Relaxed structures: CdF2

The amount of O in strained CdF2 was varied, by putting it in place of one F atom in cells of 60, 36 and 24 atoms. In each cell the atoms and the lattice normal to the strained plane relaxed.

CdF2 (I4/mmm), under -1.2% of biaxial strain in the (001) plane, relaxed in PBEsol (doubtful):
{"group": "I4/mmm", "cell": {"a": 3.761, "c": 5.436}, "sites": [["Cd", "2a", 0, 0, 0], ["F", "4d", 0, 0.5, 0.25]]}

O substituting for F in CdF2 (I4/mmm), under -1.2% of biaxial strain in the (001) plane, 2.5% O, spin-polarized, relaxed in PBEsol:
{"group": "I-4", "cell": {"a": 11.894, "c": 10.881}, "sites": [["Cd", "8g", 0.0485, 0.3536, 0.8742], ["Cd", "8g", 0.0495, 0.8502, 0.6253], ["Cd", "8g", 0.0504, 0.3493, 0.3738], ["Cd", "8g", 0.0512, 0.8501, 0.1246], ["Cd", "8g", 0.2491, 0.7496, 0.3764], ["F", "2a", 0, 0, 0], ["F", "2b", 0, 0, 0.5], ["F", "2c", 0, 0.5, 0.25], ["F", "4e", 0, 0, 0.2495], ["F", "4f", 0, 0.5, 0.0057], ["F", "8g", 0.0983, 0.2025, 0.9977], ["F", "8g", 0.099, 0.7001, 0.5007], ["F", "8g", 0.0998, 0.2009, 0.7492], ["F", "8g", 0.0999, 0.1997, 0.2481], ["F", "8g", 0.1002, 0.1993, 0.4986], ["F", "8g", 0.1003, 0.7005, 0.2502], ["F", "8g", 0.1007, 0.7009, 0.7505], ["F", "8g", 0.1014, 0.7004, 0], ["O", "2d", 0, 0.5, 0.75]]}

O substituting for F in CdF2 (I4/mmm), under -1.2% of biaxial strain in the (001) plane, 4.17% O, spin-polarized, relaxed in PBEsol:
36
Lattice="-3.7611 3.7615 5.4475 -3.7615 3.7611 -5.4475 -5.6421 -5.6421 -2.7241" pbc="T T T"
Cd -7.531 -3.748 -5.456
Cd -7.515 -0.008 -5.448
F -7.511 -1.874 -4.084
F -9.414 -0.029 -4.077
F -5.634 0.019 -4.077
F -7.576 1.833 -4.085
F -3.816 1.935 -4.086
O -5.643 3.762 -4.086
Cd -5.682 -5.598 -2.736
Cd -5.63 -1.857 -2.723
Cd -9.427 1.868 -2.725
Cd -5.687 1.921 -2.712
Cd -5.604 5.602 -2.715
F -5.594 -3.709 -1.363
F -7.519 -1.887 -1.354
F -3.732 -1.87 -1.371
F -9.409 -0.008 -1.359
F -5.626 0.019 -1.36
F -1.868 0.01 -1.431
F -11.303 1.873 -1.371
F -7.545 1.874 -1.356
F -3.758 1.882 -1.361
F -9.41 3.749 -1.364
F -7.524 5.638 -1.363
F -5.652 3.748 -1.293
Cd -7.518 -0.005 0
Cd -3.721 -0.038 -0.009
Cd -3.748 3.748 0.012
Cd -7.537 3.769 0.008
F -7.542 -1.896 1.359
F -9.397 0.022 1.355
F -5.636 -0.003 1.354
F -3.711 1.83 1.362
F -7.515 1.886 1.359
F -5.643 3.762 1.362
Cd -5.629 1.867 2.712

O substituting for F in CdF2 (I4/mmm), under -1.2% of biaxial strain in the (001) plane, 6.25% O, spin-polarized, relaxed in PBEsol (doubtful):
{"group": "I-4m2", "cell": {"a": 7.523, "c": 10.896}, "sites": [["Cd", "8i", 0, 0.2452, 0.8748], ["Cd", "8i", 0, 0.2512, 0.3757], ["F", "2b", 0, 0, 0.5], ["F", "2c", 0, 0.5, 0.25], ["F", "2d", 0, 0.5, 0.75], ["F", "4e", 0, 0, 0.2557], ["F", "4f", 0, 0.5, 0.5016], ["F", "8g", 0.2495, 0.2495, 0.5], ["F", "8h", 0.2498, 0.2502, 0.25], ["O", "2a", 0, 0, 0]]}
